Relaxed structures: Zr3O

In Zr3O, every Zr atom was replaced by Sn or Hf. Each began in the structure of Zr3O, and the atoms and the lattice relaxed within its symmetry.

Sn3O (R-3c), unstable to distortion according to a learned potential, relaxed in PBE (VASP):
{"group": "R-3c", "cell": {"a": 5.788, "c": 18.865}, "sites": [["O", "6b", 0, 0, 0], ["Sn", "18e", 0, 0.331, 0.25]]}

Hf3O (R-3c), relaxed in PBE (VASP):
{"group": "R-3c", "cell": {"a": 5.583, "c": 15.358}, "sites": [["Hf", "18e", 0, 0.3376, 0.75], ["O", "6b", 0, 0, 0]]}
